Tetragonal Al2TaVO8 from first principles

This crystal was derived from Sc2TaNbO8 (I-4; itself made from LaNbO4 by substitution) by replacing Nb by V, then replacing Sc by Al.

Method
The geometry is from r2SCAN (our DFT code, 500 eV cutoff) under symmetry constraints. Single-point runs followed with the hybrid HSE06 (our DFT code). Values from PBEsol (VASP) and LDA+U (our DFT code; an effective U of 4 eV on V d (orthogonalised atomic orbitals)) follow a separate relaxation.

Computing times, on virtual CPUs of a shared Intel Xeon (Granite Rapids) server
Method | k-points | One run
r2SCAN (our DFT code) | 8×8×8 | 3.8 min on 1 CPU
r2SCAN (GPAW) | 8×8×8 | not given
PBEsol (VASP) | 8×8×8 | not given
LDA+U (our DFT code) | 8×8×8 | 68 s on 1 CPU
mBJ (VASP) | 8×8×8 | not given
HSE06 (our DFT code) | 4×4×4 | 5.7 min on 1 CPU
One run is the wall time to compute the 12-atom cell from scratch, at fixed geometry with those k-points, plus any analysis of its bands, orbitals and charges, which differs between methods.

A machine-learned potential finds that this structure, once disturbed, distorts and gains at least 38 meV per atom.

Structure
data_Al2TaVO8
_symmetry_space_group_name_H-M 'I-4'
_symmetry_Int_Tables_number 82
_cell_length_a 4.657
_cell_length_b 4.657
_cell_length_c 10.574
_cell_angle_alpha 90
_cell_angle_beta 90
_cell_angle_gamma 90
loop_
_atom_site_label
_atom_site_fract_x
_atom_site_fract_y
_atom_site_fract_z
O1 0.2722 0.2055 0.4273
O2 0.2141 0.2423 0.1725
Al1 0 0 0
Al2 0 0.5 0.25
V1 0 0 0.5
Ta1 0.5 0 0.25

Ta has 8 O at 1.93 to 2.36 Å; V has 4 O at 1.76 Å.

Properties
Method | Band gap (eV) | Formation energy (eV/atom) | Volume per atom (Å³) | Harmonic-mean electron mass (m_e)
r2SCAN | 2.35 | −2.853 | 9.56 | n/a
HSE06 | 3.48 | n/a | n/a | n/a
PBEsol | 1.98 | −2.712 | 9.44 | n/a
LDA+U | 2.14 | n/a | 9.16 | 2.670

In r2SCAN the gap is nearly direct; the valence edge is mainly O p; the conduction edge is mainly V d.

Stability
At 0 K, the machine-learned potential PET-OMAD-S+D3(BJ) finds it unstable, with imaginary vibration at the zone centre (down to 149i cm⁻¹).